Relaxed structures: Sc3AlN4

In Sc3AlN4, every Sc atom was replaced by Ga or In. Each began in the structure of Sc3AlN4, and the atoms and the lattice relaxed within its symmetry.

Sc3AlN4 (R-3m), relaxed in PBEsol (Quantum ESPRESSO):
{"group": "R-3m", "cell": {"a": 3.097, "c": 30.162}, "sites": [["Al", "3b", 0, 0, 0.5], ["N", "6c", 0, 0, 0.1293], ["N", "6c", 0, 0, 0.3765], ["Sc", "3a", 0, 0, 0], ["Sc", "6c", 0, 0, 0.247]]}

Sc3AlN4 (R-3m), relaxed in optB86b-vdW (VASP):
{"group": "R-3m", "cell": {"a": 3.112, "c": 30.34}, "sites": [["Al", "3b", 0, 0, 0.5], ["N", "6c", 0, 0, 0.1295], ["N", "6c", 0, 0, 0.3765], ["Sc", "3a", 0, 0, 0], ["Sc", "6c", 0, 0, 0.2469]]}

Sc3AlN4 (R-3m), relaxed in LDA (CP2K):
{"group": "R-3m", "cell": {"a": 3.071, "c": 29.922}, "sites": [["Al", "3b", 0, 0, 0.5], ["N", "6c", 0, 0, 0.1294], ["N", "6c", 0, 0, 0.3765], ["Sc", "3a", 0, 0, 0], ["Sc", "6c", 0, 0, 0.2469]]}

Ga3AlN4 (R-3m), relaxed in PBEsol (Quantum ESPRESSO):
{"group": "R-3m", "cell": {"a": 2.956, "c": 28.984}, "sites": [["Al", "3b", 0, 0, 0.5], ["Ga", "3a", 0, 0, 0], ["Ga", "6c", 0, 0, 0.2489], ["N", "6c", 0, 0, 0.1273], ["N", "6c", 0, 0, 0.3756]]}

Ga3AlN4 (R-3m), relaxed in LDA (CP2K):
{"group": "R-3m", "cell": {"a": 2.939, "c": 28.816}, "sites": [["Al", "3b", 0, 0, 0.5], ["Ga", "3a", 0, 0, 0], ["Ga", "6c", 0, 0, 0.2487], ["N", "6c", 0, 0, 0.1275], ["N", "6c", 0, 0, 0.3757]]}

In3AlN4 (R-3m), relaxed in PBEsol (Quantum ESPRESSO):
{"group": "R-3m", "cell": {"a": 3.178, "c": 31.408}, "sites": [["Al", "3b", 0, 0, 0.5], ["In", "3a", 0, 0, 0], ["In", "6c", 0, 0, 0.2465], ["N", "6c", 0, 0, 0.1318], ["N", "6c", 0, 0, 0.3768]]}

In3AlN4 (R-3m), relaxed in optB86b-vdW (VASP):
{"group": "R-3m", "cell": {"a": 3.199, "c": 31.658}, "sites": [["Al", "3b", 0, 0, 0.5], ["In", "3a", 0, 0, 0], ["In", "6c", 0, 0, 0.2464], ["N", "6c", 0, 0, 0.1321], ["N", "6c", 0, 0, 0.3768]]}

In3AlN4 (R-3m), relaxed in LDA (CP2K):
{"group": "R-3m", "cell": {"a": 3.166, "c": 31.328}, "sites": [["Al", "3b", 0, 0, 0.5], ["In", "3a", 0, 0, 0], ["In", "6c", 0, 0, 0.2463], ["N", "6c", 0, 0, 0.1321], ["N", "6c", 0, 0, 0.3769]]}

Ga3AlN4 (R-3m), held on the lattice of Sc3AlN4, relaxed in PBEsol (Quantum ESPRESSO):
{"group": "R-3m", "cell": {"a": 3.097, "c": 30.165}, "sites": [["Al", "3b", 0, 0, 0.5], ["Ga", "3a", 0, 0, 0], ["Ga", "6c", 0, 0, 0.249], ["N", "6c", 0, 0, 0.1273], ["N", "6c", 0, 0, 0.3756]]}

Ga3AlN4 (R-3m), held on the lattice of Sc3AlN4, relaxed in LDA (CP2K):
{"group": "R-3m", "cell": {"a": 3.071, "c": 29.922}, "sites": [["Al", "3b", 0, 0, 0.5], ["Ga", "3a", 0, 0, 0], ["Ga", "6c", 0, 0, 0.2489], ["N", "6c", 0, 0, 0.1274], ["N", "6c", 0, 0, 0.3756]]}
